Cubic K3NaLi4S4 from first principles

K3NaLi4S4 was modelled from NaLiS (F-43m; itself made from Li2S by substitution) by replacing 75% of the Na by Ag in an ordered pattern, then replacing Ag by K.

How was it computed?
The geometry is from PBE (VASP, 520 eV cutoff) under symmetry constraints. Single-point runs followed with the hybrid HSE06 (VASP).

Computing times, on virtual CPUs of a shared server
Method | k-points | One run
PBE (VASP) | 4×4×4 | 2.4 min on 1 CPU
r2SCAN (VASP) | 4×4×4 | 3.2 min on 1 CPU
HSE06 (VASP) | 2×2×2 | 3.8 min on 1 CPU
One run is the wall time to compute the 12-atom cell from scratch, at fixed geometry with those k-points, plus any analysis of its bands, orbitals and charges, which differs between methods.

A machine-learned potential finds that this structure, once disturbed, distorts and gains at least 129 meV per atom. The formation energy's elemental references include the S8 molecule.

Where are the atoms?
The crystal is cubic (P-43m). Its primitive cell in JSON:
{"lattice_angstrom": [[-6.6745, 0.0, 0.0], [0.0, -6.6745, 0.0], [0.0, 0.0, 6.6745]], "species": ["Li", "Li", "Li", "Li", "K", "K", "K", "Na", "S", "S", "S", "S"], "fractional": [[0.25, 0.25, 0.25], [0.25, 0.75, 0.75], [0.75, 0.25, 0.75], [0.75, 0.75, 0.25], [0.75, 0.75, 0.75], [0.75, 0.25, 0.25], [0.25, 0.75, 0.25], [0.25, 0.25, 0.75], [0.0128, 0.0128, 0.9872], [0.0128, 0.4872, 0.5128], [0.4872, 0.0128, 0.5128], [0.4872, 0.4872, 0.9872]]}

What is known of its stability?
At 0 K, the machine-learned potential PET-OMAD-S+D3(BJ) finds it unstable, with imaginary vibration at the zone centre (down to 103i cm⁻¹).

What does the calculation predict?
Method | Band gap (eV) | Formation energy (eV/atom) | Volume per atom (Å³) | Harmonic-mean electron mass (m_e)
PBE | 2.73 | −0.990 | 24.78 | 0.359
HSE06 | 3.68 | n/a | n/a | n/a

In PBE the gap is direct; the valence edge is mainly S p; the conduction edge is mainly S s and Li s. The machine-learned potential PET-OMAD-S+D3(BJ) disagrees on the volume per atom, giving 22.58 Å³. Local-orbital LDA in the program SIESTA disagrees on the volume per atom, giving 22.90 Å³.